Relaxed structures: La5CSe4

In La5CSe4, every La atom was replaced by Y or Lu. Each began in the structure of La5CSe4, and the atoms and the lattice relaxed within its symmetry.

La5CSe4 (I4), relaxed in PBEsol (our DFT code):
{"group": "I4", "cell": {"a": 9.348, "c": 5.962}, "sites": [["C", "2a", 0, 0, 0.445], ["La", "2a", 0, 0, 0.9946], ["La", "8c", 0.0926, 0.2703, 0.4723], ["Se", "8c", 0.0914, 0.3043, 0.9739]]}

La5CSe4 (I4), relaxed in r2SCAN+SOC (our DFT code):
{"group": "I4", "cell": {"a": 9.484, "c": 6.047}, "sites": [["C", "2a", 0, 0, 0.4481], ["La", "2a", 0, 0, 0.9942], ["La", "8c", 0.0913, 0.2685, 0.4721], ["Se", "8c", 0.0923, 0.3036, 0.9736]]}

La5CSe4 (I4), relaxed in mBEEF (VASP):
{"group": "I4", "cell": {"a": 9.46, "c": 6.048}, "sites": [["C", "2a", 0, 0, 0.4406], ["La", "2a", 0, 0, 0.0035], ["La", "8c", 0.091, 0.2661, 0.4714], ["Se", "8c", 0.0931, 0.3034, 0.9737]]}

La5CSe4 (I4), relaxed in HSE06 (our DFT code):
{"group": "I4", "cell": {"a": 9.454, "c": 6.007}, "sites": [["C", "2a", 0, 0, 0.463], ["La", "2a", 0, 0, 0.9809], ["La", "8c", 0.0911, 0.2677, 0.4723], ["Se", "8c", 0.0926, 0.3038, 0.973]]}

La5CSe4 (I4), relaxed in BLYP (SIESTA):
{"group": "I4", "cell": {"a": 9.702, "c": 6.182}, "sites": [["C", "2a", 0, 0, 0.4467], ["La", "2a", 0, 0, 0.996], ["La", "8c", 0.0899, 0.2662, 0.472], ["Se", "8c", 0.0929, 0.3032, 0.9735]]}

Y5CSe4 (I4/m), relaxed in PBEsol (our DFT code):
{"group": "I4/m", "cell": {"a": 8.834, "c": 5.575}, "sites": [["C", "2a", 0, 0, 0], ["Se", "8h", 0.0905, 0.3064, 0.5], ["Y", "2b", 0, 0, 0.5], ["Y", "8h", 0.0922, 0.2623, 0]]}

Y5CSe4 (I4/m), relaxed in r2SCAN+SOC (our DFT code):
{"group": "I4/m", "cell": {"a": 8.949, "c": 5.645}, "sites": [["C", "2a", 0, 0, 0], ["Se", "8h", 0.0921, 0.3051, 0.5], ["Y", "2b", 0, 0, 0.5], ["Y", "8h", 0.0904, 0.2612, 0]]}

Y5CSe4 (I4/m), relaxed in HSE06 (our DFT code):
{"group": "I4/m", "cell": {"a": 8.918, "c": 5.624}, "sites": [["C", "2a", 0, 0, 0], ["Se", "8h", 0.0916, 0.3058, 0.5], ["Y", "2b", 0, 0, 0.5], ["Y", "8h", 0.0909, 0.2611, 0]]}

Lu5CSe4 (I4/m), relaxed in PBEsol (our DFT code):
{"group": "I4/m", "cell": {"a": 8.624, "c": 5.42}, "sites": [["C", "2a", 0, 0, 0], ["Lu", "2b", 0, 0, 0.5], ["Lu", "8h", 0.0924, 0.2583, 0], ["Se", "8h", 0.0898, 0.3076, 0.5]]}

Lu5CSe4 (I4/m), relaxed in r2SCAN+SOC (our DFT code):
{"group": "I4/m", "cell": {"a": 8.716, "c": 5.472}, "sites": [["C", "2a", 0, 0, 0], ["Lu", "2b", 0, 0, 0.5], ["Lu", "8h", 0.0902, 0.2574, 0], ["Se", "8h", 0.0919, 0.306, 0.5]]}

Lu5CSe4 (I4/m), relaxed in mBEEF (VASP):
{"group": "I4/m", "cell": {"a": 8.679, "c": 5.463}, "sites": [["C", "2a", 0, 0, 0], ["Lu", "2b", 0, 0, 0.5], ["Lu", "8h", 0.0922, 0.2591, 0], ["Se", "8h", 0.0912, 0.3065, 0.5]]}

Lu5CSe4 (I4/m), relaxed in HSE06 (our DFT code):
{"group": "I4/m", "cell": {"a": 8.744, "c": 5.492}, "sites": [["C", "2a", 0, 0, 0], ["Lu", "2b", 0, 0, 0.5], ["Lu", "8h", 0.091, 0.2578, 0], ["Se", "8h", 0.0912, 0.3068, 0.5]]}

Lu5CSe4 (I4/m), relaxed in BLYP (SIESTA):
{"group": "I4/m", "cell": {"a": 8.96, "c": 5.578}, "sites": [["C", "2a", 0, 0, 0], ["Lu", "2b", 0, 0, 0.5], ["Lu", "8h", 0.0872, 0.2524, 0], ["Se", "8h", 0.0946, 0.305, 0.5]]}

Lu5CSe4 (I4), held on the lattice of La5CSe4, relaxed in r2SCAN (our DFT code):
{"group": "I4", "cell": {"a": 9.484, "c": 6.049}, "sites": [["C", "2a", 0, 0, 0.4331], ["Lu", "2a", 0, 0, 0.0289], ["Lu", "8c", 0.0796, 0.2421, 0.4631], ["Se", "8c", 0.1129, 0.2947, 0.9776]]}

Lu5CSe4 (I4), held on the lattice of La5CSe4, relaxed in PBEsol (our DFT code):
{"group": "I4", "cell": {"a": 9.348, "c": 5.962}, "sites": [["C", "2a", 0, 0, 0.4368], ["Lu", "2a", 0, 0, 0.02], ["Lu", "8c", 0.0812, 0.2446, 0.4657], ["Se", "8c", 0.1092, 0.2967, 0.9762]]}

Lu5CSe4 (I4), held on the lattice of La5CSe4, relaxed in r2SCAN+SOC (our DFT code):
{"group": "I4", "cell": {"a": 9.484, "c": 6.047}, "sites": [["C", "2a", 0, 0, 0.433], ["Lu", "2a", 0, 0, 0.0287], ["Lu", "8c", 0.0796, 0.2418, 0.4629], ["Se", "8c", 0.1133, 0.2946, 0.9778]]}

Lu5CSe4 (I4), held on the lattice of La5CSe4, relaxed in HSE06 (our DFT code):
{"group": "I4", "cell": {"a": 9.455, "c": 6.005}, "sites": [["C", "2a", 0, 0, 0.4354], ["Lu", "2a", 0, 0, 0.026], ["Lu", "8c", 0.0807, 0.2438, 0.4641], ["Se", "8c", 0.1107, 0.2963, 0.9767]]}
